Crystal record: LiIS3 (P63)

This crystal was derived from LiIO3 (P63) by replacing O by S.

We optimised the atoms and lattice with plane-wave PBEsol in VASP, keeping the symmetry. We then ran the hybrid PBE0 (VASP) on the result. For comparison we relaxed it with the machine-learned potential SevenNet-0.

Computing times, on virtual CPUs of a shared server
Method | k-points | One run
PBEsol (VASP) | 4×4×4 | not given
r2SCAN (Quantum ESPRESSO) | 4×4×4 | 7.3 min on 8 CPUs
PBE0 (VASP) | 3×3×2 | not given
SevenNet-0 | n/a | under 1 s on 1 CPU
One run is the wall time to compute the 10-atom cell from scratch, at fixed geometry with those k-points, plus any analysis of its bands, orbitals and charges, which differs between methods.

An atom moved by 1.0 Å as the cell relaxed, so its bonds may not be those that it was built with. The cell's proportions changed by 36% as it relaxed. A machine-learned potential finds that this structure, once disturbed, distorts and gains at least 25 meV per atom. Spin-orbit coupling is left out of the properties listed below, though the crystal holds I. The formation energy's elemental references include the I2 molecule and the S8 molecule.

Hexagonal, P63 (No. 173), with a = 6.702 Å, c = 8.568 Å
Li 2a (0, 0, 0.111)
S 6c (0.0210, 0.1974, 0.362)
I 2b (2/3, 1/3, 0.393)

At 0 K, PBEsol finds no imaginary vibration at the zone centre, though SevenNet-0 finds it unstable, with imaginary vibration at the zone centre (down to 215i cm⁻¹).

Property | Method and value
Band gap (eV) | PBEsol gives 1.74, PBE0 gives 3.25
Formation energy (eV/atom) | PBEsol gives −0.263, SevenNet-0 gives −0.070
Volume per atom (Å³) | PBEsol gives 33.33, SevenNet-0 gives 45.13
Mean static permittivity | PBEsol gives 60.5
Bulk modulus (GPa) | PBEsol gives 8

In PBEsol the gap is indirect; the valence edge is mainly S p and I p; the conduction edge is mainly S p.